Relaxed structures: ZrTiSnS6

In ZrTiSnS6, one Ti atom in 4 was replaced by Sc, Ga or Ta. All runs used one cell of 36 atoms, in which the atoms and the lattice relaxed.

ZrTiSnS6 (P3m1), relaxed in HSE06+D3(BJ):
{"group": "P3m1", "cell": {"a": 3.543, "c": 16.883}, "sites": [["S", "1b", "1/3", "2/3", 0.0775], ["S", "1b", "1/3", "2/3", 0.418], ["S", "1b", "1/3", "2/3", 0.7585], ["S", "1c", "2/3", "1/3", 0.2427], ["S", "1c", "2/3", "1/3", 0.5829], ["S", "1c", "2/3", "1/3", 0.9203], ["Sn", "1a", 0, 0, 0.3304], ["Ti", "1a", 0, 0, 0.9989], ["Zr", "1a", 0, 0, 0.6707]]}

Sc substituting for Ti in ZrTiSnS6 (P3m1), 1 in 4, spin-polarized, relaxed in r2SCAN+D3(BJ):
{"group": "P3m1", "cell": {"a": 7.231, "c": 17.258}, "sites": [["S", "1b", "1/3", "2/3", 0.0776], ["S", "1b", "1/3", "2/3", 0.4138], ["S", "1b", "1/3", "2/3", 0.7563], ["S", "1c", "2/3", "1/3", 0.2442], ["S", "1c", "2/3", "1/3", 0.5854], ["S", "1c", "2/3", "1/3", 0.923], ["S", "3d", 0.1666, 0.3331, 0.5854], ["S", "3d", 0.1669, 0.3337, 0.2437], ["S", "3d", 0.1744, 0.3488, 0.923], ["S", "3d", 0.3329, 0.1664, 0.4136], ["S", "3d", 0.3334, 0.1667, 0.7566], ["S", "3d", 0.3487, 0.1744, 0.0776], ["Sc", "1a", 0, 0, 0.0004], ["Sn", "1a", 0, 0, 0.6712], ["Sn", "3d", 0.5, 0, 0.6711], ["Ti", "3d", 0.0001, 0.5, 0.0003], ["Zr", "1a", 0, 0, 0.3283], ["Zr", "3d", 0.5, 0, 0.3288]]}

Sc substituting for Ti in ZrTiSnS6 (P3m1), 1 in 4, spin-polarized, relaxed in rVV10:
{"group": "P3m1", "cell": {"a": 7.334, "c": 17.161}, "sites": [["S", "1b", "1/3", "2/3", 0.0784], ["S", "1b", "1/3", "2/3", 0.4152], ["S", "1b", "1/3", "2/3", 0.759], ["S", "1c", "2/3", "1/3", 0.2435], ["S", "1c", "2/3", "1/3", 0.5829], ["S", "1c", "2/3", "1/3", 0.9214], ["S", "3d", 0.1666, 0.3331, 0.5829], ["S", "3d", 0.1669, 0.3338, 0.243], ["S", "3d", 0.1742, 0.3484, 0.9215], ["S", "3d", 0.3328, 0.1664, 0.415], ["S", "3d", 0.3334, 0.1667, 0.7593], ["S", "3d", 0.3482, 0.1741, 0.0781], ["Sc", "1a", 0, 0, 0], ["Sn", "1a", 0, 0, 0.6713], ["Sn", "3d", 0.5, 0.0001, 0.6712], ["Ti", "3d", 0.0001, 0.5001, 0.9999], ["Zr", "1a", 0, 0, 0.3285], ["Zr", "3d", 0.5, 0, 0.3291]]}

Sc substituting for Ti in ZrTiSnS6 (P3m1), 1 in 4, spin-polarized, relaxed in r2SCAN+rVV10:
{"group": "P3m1", "cell": {"a": 7.238, "c": 17.318}, "sites": [["S", "1b", "1/3", "2/3", 0.0775], ["S", "1b", "1/3", "2/3", 0.4137], ["S", "1b", "1/3", "2/3", 0.7561], ["S", "1c", "2/3", "1/3", 0.2445], ["S", "1c", "2/3", "1/3", 0.5855], ["S", "1c", "2/3", "1/3", 0.9231], ["S", "3d", 0.1666, 0.3332, 0.5855], ["S", "3d", 0.1668, 0.3337, 0.244], ["S", "3d", 0.1744, 0.3488, 0.9231], ["S", "3d", 0.3329, 0.1665, 0.4135], ["S", "3d", 0.3334, 0.1667, 0.7563], ["S", "3d", 0.3487, 0.1744, 0.0775], ["Sc", "1a", 0, 0, 0.0004], ["Sn", "1a", 0, 0, 0.671], ["Sn", "3d", 0.5, 0, 0.671], ["Ti", "3d", 0.0001, 0.5, 0.0003], ["Zr", "1a", 0, 0, 0.3284], ["Zr", "3d", 0.5, 0, 0.3289]]}

Sc substituting for Ti in ZrTiSnS6 (P3m1), 1 in 4, spin-polarized, relaxed in HSE06+D3(BJ):
{"group": "P3m1", "cell": {"a": 7.134, "c": 16.67}, "sites": [["S", "1b", "1/3", "2/3", 0.0807], ["S", "1b", "1/3", "2/3", 0.417], ["S", "1b", "1/3", "2/3", 0.7587], ["S", "1c", "2/3", "1/3", 0.241], ["S", "1c", "2/3", "1/3", 0.5825], ["S", "1c", "2/3", "1/3", 0.9205], ["S", "3d", 0.1666, 0.3331, 0.5825], ["S", "3d", 0.1669, 0.3339, 0.2403], ["S", "3d", 0.1746, 0.3492, 0.9203], ["S", "3d", 0.3327, 0.1663, 0.4167], ["S", "3d", 0.3334, 0.1667, 0.7591], ["S", "3d", 0.3492, 0.1746, 0.0809], ["Sc", "1a", 0, 0, 0.0007], ["Sn", "1a", 0, 0, 0.671], ["Sn", "3d", 0.5, 0, 0.6709], ["Ti", "3d", 0.0001, 0.5001, 0.0005], ["Zr", "1a", 0, 0, 0.3281], ["Zr", "3d", 0.5, 0.0001, 0.3288]]}

Ga substituting for Ti in ZrTiSnS6 (P3m1), 1 in 4, spin-polarized, relaxed in r2SCAN+D3(BJ):
{"group": "P3m1", "cell": {"a": 7.222, "c": 17.128}, "sites": [["Ga", "1a", 0, 0, 0.0027], ["S", "1b", "1/3", "2/3", 0.0773], ["S", "1b", "1/3", "2/3", 0.4133], ["S", "1b", "1/3", "2/3", 0.7582], ["S", "1c", "2/3", "1/3", 0.242], ["S", "1c", "2/3", "1/3", 0.5857], ["S", "1c", "2/3", "1/3", 0.9233], ["S", "3d", 0.1666, 0.3332, 0.5857], ["S", "3d", 0.1667, 0.3333, 0.2419], ["S", "3d", 0.1681, 0.3363, 0.9247], ["S", "3d", 0.3332, 0.1666, 0.4133], ["S", "3d", 0.3334, 0.1667, 0.7582], ["S", "3d", 0.3377, 0.1689, 0.0762], ["Sn", "1a", 0, 0, 0.6721], ["Sn", "3d", 0.0001, 0.5, 0.6721], ["Ti", "3d", 0.0013, 0.5006, 0.9998], ["Zr", "1a", 0, 0, 0.3275], ["Zr", "3d", 0.5, 0.0001, 0.3276]]}

Ga substituting for Ti in ZrTiSnS6 (P3m1), 1 in 4, spin-polarized, relaxed in rVV10:
{"group": "P3m1", "cell": {"a": 7.33, "c": 17.068}, "sites": [["Ga", "1a", 0, 0, 0.0006], ["S", "1b", "1/3", "2/3", 0.0779], ["S", "1b", "1/3", "2/3", 0.4147], ["S", "1b", "1/3", "2/3", 0.7606], ["S", "1c", "2/3", "1/3", 0.2419], ["S", "1c", "2/3", "1/3", 0.5833], ["S", "1c", "2/3", "1/3", 0.9215], ["S", "3d", 0.1666, 0.3333, 0.5833], ["S", "3d", 0.1667, 0.3334, 0.2417], ["S", "3d", 0.1699, 0.3398, 0.9228], ["S", "3d", 0.3331, 0.1666, 0.4147], ["S", "3d", 0.3332, 0.1666, 0.7607], ["S", "3d", 0.3402, 0.1701, 0.0767], ["Sn", "1a", 0, 0, 0.6721], ["Sn", "3d", 0.5, 0, 0.6721], ["Ti", "3d", 0.0004, 0.5002, 0.9996], ["Zr", "1a", 0, 0, 0.328], ["Zr", "3d", 0.5, 0.0001, 0.3282]]}

Ga substituting for Ti in ZrTiSnS6 (P3m1), 1 in 4, spin-polarized, relaxed in r2SCAN+rVV10:
{"group": "P3m1", "cell": {"a": 7.229, "c": 17.194}, "sites": [["Ga", "1a", 0, 0, 0.0026], ["S", "1b", "1/3", "2/3", 0.0771], ["S", "1b", "1/3", "2/3", 0.4132], ["S", "1b", "1/3", "2/3", 0.7579], ["S", "1c", "2/3", "1/3", 0.2424], ["S", "1c", "2/3", "1/3", 0.5858], ["S", "1c", "2/3", "1/3", 0.9233], ["S", "3d", 0.1666, 0.3332, 0.5858], ["S", "3d", 0.1667, 0.3333, 0.2422], ["S", "3d", 0.1682, 0.3364, 0.9248], ["S", "3d", 0.3332, 0.1666, 0.4132], ["S", "3d", 0.3333, 0.1667, 0.758], ["S", "3d", 0.3378, 0.1689, 0.076], ["Sn", "1a", 0, 0, 0.672], ["Sn", "3d", 0.0001, 0.5, 0.672], ["Ti", "3d", 0.0013, 0.5006, 0.9997], ["Zr", "1a", 0, 0, 0.3277], ["Zr", "3d", 0.5, 0.0001, 0.3277]]}

Ga substituting for Ti in ZrTiSnS6 (P3m1), 1 in 4, spin-polarized, relaxed in HSE06+D3(BJ):
{"group": "P3m1", "cell": {"a": 7.124, "c": 16.603}, "sites": [["Ga", "1a", 0, 0, 0.0032], ["S", "1b", "1/3", "2/3", 0.0801], ["S", "1b", "1/3", "2/3", 0.4165], ["S", "1b", "1/3", "2/3", 0.7602], ["S", "1c", "2/3", "1/3", 0.2393], ["S", "1c", "2/3", "1/3", 0.5829], ["S", "1c", "2/3", "1/3", 0.9206], ["S", "3d", 0.1666, 0.3331, 0.5828], ["S", "3d", 0.1667, 0.3334, 0.239], ["S", "3d", 0.1685, 0.3369, 0.9222], ["S", "3d", 0.3331, 0.1665, 0.4164], ["S", "3d", 0.3334, 0.1667, 0.7603], ["S", "3d", 0.3389, 0.1694, 0.0791], ["Sn", "1a", 0, 0, 0.6718], ["Sn", "3d", 0.0001, 0.5001, 0.6717], ["Ti", "3d", 0.0012, 0.5006, 0.9998], ["Zr", "1a", 0, 0, 0.3277], ["Zr", "3d", 0.5001, 0.0001, 0.3279]]}

Ta substituting for Ti in ZrTiSnS6 (P3m1), 1 in 4, spin-polarized, relaxed in r2SCAN+D3(BJ):
{"group": "P3m1", "cell": {"a": 7.176, "c": 17.517}, "sites": [["S", "1b", "1/3", "2/3", 0.0766], ["S", "1b", "1/3", "2/3", 0.4141], ["S", "1b", "1/3", "2/3", 0.7543], ["S", "1c", "2/3", "1/3", 0.2454], ["S", "1c", "2/3", "1/3", 0.5846], ["S", "1c", "2/3", "1/3", 0.925], ["S", "3d", 0.1665, 0.333, 0.923], ["S", "3d", 0.1667, 0.3333, 0.5846], ["S", "3d", 0.1667, 0.3334, 0.2453], ["S", "3d", 0.3329, 0.1664, 0.0787], ["S", "3d", 0.3333, 0.1666, 0.4141], ["S", "3d", 0.3334, 0.1667, 0.7543], ["Sn", "1a", 0, 0, 0.6695], ["Sn", "3d", 0, 0.5, 0.6695], ["Ta", "1a", 0, 0, 0.0008], ["Ti", "3d", 0.5, 0, 0.0008], ["Zr", "1a", 0, 0, 0.3296], ["Zr", "3d", 0, 0.5, 0.3297]]}

Ta substituting for Ti in ZrTiSnS6 (P3m1), 1 in 4, spin-polarized, relaxed in rVV10:
{"group": "P3m1", "cell": {"a": 7.276, "c": 17.441}, "sites": [["S", "1b", "1/3", "2/3", 0.077], ["S", "1b", "1/3", "2/3", 0.4154], ["S", "1b", "1/3", "2/3", 0.7568], ["S", "1c", "2/3", "1/3", 0.2446], ["S", "1c", "2/3", "1/3", 0.5822], ["S", "1c", "2/3", "1/3", 0.9238], ["S", "3d", 0.1664, 0.3329, 0.9214], ["S", "3d", 0.1666, 0.3332, 0.5823], ["S", "3d", 0.1667, 0.3335, 0.2445], ["S", "3d", 0.3324, 0.1662, 0.0795], ["S", "3d", 0.3333, 0.1666, 0.4153], ["S", "3d", 0.3336, 0.1668, 0.7569], ["Sn", "1a", 0, 0, 0.6697], ["Sn", "3d", 0.5, 0, 0.6695], ["Ta", "1a", 0, 0, 0.9991], ["Ti", "3d", 0.5006, 0.0013, 0.001], ["Zr", "1a", 0, 0, 0.3299], ["Zr", "3d", 0, 0.5, 0.33]]}

Ta substituting for Ti in ZrTiSnS6 (P3m1), 1 in 4, spin-polarized, relaxed in r2SCAN+rVV10:
{"group": "P3m1", "cell": {"a": 7.183, "c": 17.585}, "sites": [["S", "1b", "1/3", "2/3", 0.0764], ["S", "1b", "1/3", "2/3", 0.414], ["S", "1b", "1/3", "2/3", 0.754], ["S", "1c", "2/3", "1/3", 0.2457], ["S", "1c", "2/3", "1/3", 0.5847], ["S", "1c", "2/3", "1/3", 0.9253], ["S", "3d", 0.1664, 0.3328, 0.9231], ["S", "3d", 0.1666, 0.3333, 0.5848], ["S", "3d", 0.1667, 0.3334, 0.2456], ["S", "3d", 0.3327, 0.1664, 0.0785], ["S", "3d", 0.3333, 0.1666, 0.414], ["S", "3d", 0.3334, 0.1667, 0.754], ["Sn", "1a", 0, 0, 0.6694], ["Sn", "3d", 0, 0.5, 0.6694], ["Ta", "1a", 0, 0, 0.0007], ["Ti", "3d", 0.5, 0.0001, 0.0008], ["Zr", "1a", 0, 0, 0.3297], ["Zr", "3d", 0, 0.5, 0.3298]]}
